Relaxed structures: Ge2SiN4

One point defect at a time was put into Ge2SiN4: N vacancy (site 3 of 4); Ge vacancy (6-fold site). The perfect cell has 28 atoms. Its lattice was held, and the atoms relaxed.

A neutral N vacancy (site 3 of 4) in Ge2SiN4 (R3m), 28-atom cell, relaxed in PBE:
27
Lattice="-5.7572 0 0 -2.8786 -4.9858 0 0 3.3239 9.3918" pbc="T T T"
N -2.879 -1.662 0.526
N -7.316 -4.224 0.603
N -4.198 -4.224 0.603
N -5.757 -1.523 0.603
Ge -5.757 -3.324 1.192
Si -5.757 0 1.737
Si -2.879 -1.662 2.301
N -2.879 -3.39 2.873
N -4.375 -0.798 2.873
N -1.382 -0.798 2.873
N -5.757 -3.324 3.07
Ge -5.757 -1.648 4.08
Ge -4.33 0.824 4.08
Ge -1.427 0.824 4.08
N -7.081 -2.56 5.308
N -4.433 -2.56 5.308
N -2.879 0.133 5.308
Ge -2.879 -1.662 5.914
Si -2.879 1.662 6.468
Si -5.757 0 7.055
N -5.757 -1.75 7.617
N -4.241 0.875 7.617
N -1.516 0.875 7.617
N -2.879 -1.662 7.774
Ge -2.879 0.003 8.812
Ge -4.315 2.492 8.812
Ge -1.442 2.492 8.812

A neutral Ge vacancy (6-fold site) in Ge2SiN4 (R3m), 28-atom cell, spin-polarized, relaxed in PBE:
27
Lattice="-5.7572 0 0 -2.8786 -4.9858 0 0 3.3239 9.3918" pbc="T T T"
N -2.879 -1.681 0.507
N -7.323 -4.238 0.59
N -4.192 -4.238 0.59
N -5.757 -1.539 0.604
Ge -5.757 -3.35 1.176
Si -5.757 -0.059 1.789
Si -2.879 -1.68 2.305
N -4.314 -0.734 2.823
N -1.443 -0.734 2.823
N -2.879 -3.422 2.895
N -5.757 -3.458 3.02
Ge -4.326 0.813 4.115
Ge -1.431 0.813 4.115
N -5.757 0.141 5.289
N -2.879 0.16 5.306
N -7.13 -2.619 5.352
N -4.384 -2.619 5.352
Ge -2.879 -1.636 5.895
Si -2.879 1.727 6.428
Si -5.757 0.037 7.044
N -5.757 -1.719 7.594
N -4.246 0.885 7.616
N -1.512 0.885 7.616
N -2.879 -1.651 7.766
Ge -2.879 0.001 8.806
Ge -4.317 2.493 8.806
Ge -1.441 2.493 8.806
